Relaxed structures: WMo3S6Se2

Shear strain was applied to WMo3S6Se2 between [001] and [100]. The strain is the decrease of the right angle between them, in hundredths of a radian. Indices refer to the conventional cell of the ordered crystal (Imm2). Only the atoms relaxed in the strained cells.

WMo3S6Se2 (Imm2), relaxed in rev-vdW-DF2 (VASP):
{"group": "Imm2", "cell": {"a": 3.203, "b": 25.096, "c": 5.541}, "sites": [["Mo", "2b", 0, 0.5, 0.6724], ["Mo", "4d", 0, 0.2501, 0.3334], ["S", "4d", 0, 0.0626, 0.3327], ["S", "4d", 0, 0.1879, 0.6661], ["S", "4d", 0, 0.3121, 0.6676], ["Se", "4d", 0, 0.4319, 0.334], ["W", "2a", 0, 0, 0.66]]}

WMo3S6Se2 (Imm2), +1.8% shear strain between [001] and [100], relaxed in r2SCAN+D3(BJ) (VASP):
{"group": "Cm", "cell": {"a": 6.352, "b": 25.078, "c": 3.204, "beta": 119.25}, "sites": [["Mo", "2a", 0.1727, 0, 0.6725], ["Mo", "4b", 0.3334, 0.2501, 0.3342], ["S", "4b", 0.1661, 0.3115, 0.6685], ["S", "4b", 0.1674, 0.1884, 0.6698], ["S", "4b", 0.333, 0.062, 0.3313], ["Se", "4b", 0.3338, 0.4328, 0.3306], ["W", "2a", 0.1598, 0.5, 0.6586]]}

WMo3S6Se2 (Imm2), +1.8% shear strain between [001] and [100], relaxed in rev-vdW-DF2 (VASP):
{"group": "Cm", "cell": {"a": 6.35, "b": 25.096, "c": 3.203, "beta": 119.26}, "sites": [["Mo", "2a", 0.3276, 0.5, 0.3272], ["Mo", "4b", 0.1666, 0.2499, 0.6663], ["S", "4b", 0.1673, 0.4374, 0.6687], ["S", "4b", 0.3325, 0.3121, 0.3305], ["S", "4b", 0.334, 0.1879, 0.332], ["Se", "4b", 0.1659, 0.0681, 0.6687], ["W", "2a", 0.34, 0, 0.3406]]}

WMo3S6Se2 (Imm2), +3.6% shear strain between [001] and [100], relaxed in r2SCAN+D3(BJ) (VASP):
{"group": "Cm", "cell": {"a": 6.302, "b": 25.078, "c": 3.204, "beta": 118.47}, "sites": [["Mo", "2a", 0.1727, 0, 0.6722], ["Mo", "4b", 0.3334, 0.2501, 0.3351], ["S", "4b", 0.166, 0.3115, 0.6709], ["S", "4b", 0.1672, 0.1885, 0.6723], ["S", "4b", 0.3332, 0.062, 0.3295], ["Se", "4b", 0.3339, 0.4328, 0.3273], ["W", "2a", 0.1599, 0.5, 0.6574]]}

WMo3S6Se2 (Imm2), +3.6% shear strain between [001] and [100], relaxed in rev-vdW-DF2 (VASP):
{"group": "Cm", "cell": {"a": 6.3, "b": 25.096, "c": 3.204, "beta": 118.48}, "sites": [["Mo", "2a", 0.1724, 0, 0.6728], ["Mo", "4b", 0.3334, 0.2501, 0.3342], ["S", "4b", 0.1659, 0.3121, 0.6703], ["S", "4b", 0.1674, 0.1879, 0.6718], ["S", "4b", 0.3329, 0.0626, 0.3297], ["Se", "4b", 0.3342, 0.4319, 0.3283], ["W", "2a", 0.1601, 0.5, 0.6585]]}

WMo3S6Se2 (Imm2), +5.4% shear strain between [001] and [100], relaxed in r2SCAN+D3(BJ) (VASP):
{"group": "Cm", "cell": {"a": 6.253, "b": 25.078, "c": 3.205, "beta": 117.69}, "sites": [["Mo", "2a", 0.3271, 0.5, 0.3285], ["Mo", "4b", 0.1669, 0.2499, 0.6635], ["S", "4b", 0.1663, 0.438, 0.6726], ["S", "4b", 0.3332, 0.3115, 0.3248], ["S", "4b", 0.3345, 0.1885, 0.3262], ["Se", "4b", 0.1657, 0.0673, 0.6764], ["W", "2a", 0.3398, 0, 0.3442]]}

WMo3S6Se2 (Imm2), +5.4% shear strain between [001] and [100], relaxed in rev-vdW-DF2 (VASP):
{"group": "Cm", "cell": {"a": 6.251, "b": 25.096, "c": 3.204, "beta": 117.69}, "sites": [["Mo", "2a", 0.1726, 0, 0.6715], ["Mo", "4b", 0.3331, 0.2501, 0.3362], ["S", "4b", 0.1655, 0.312, 0.6738], ["S", "4b", 0.1669, 0.1879, 0.6754], ["S", "4b", 0.3333, 0.0625, 0.3268], ["Se", "4b", 0.3346, 0.4319, 0.324], ["W", "2a", 0.1604, 0.5, 0.6564]]}
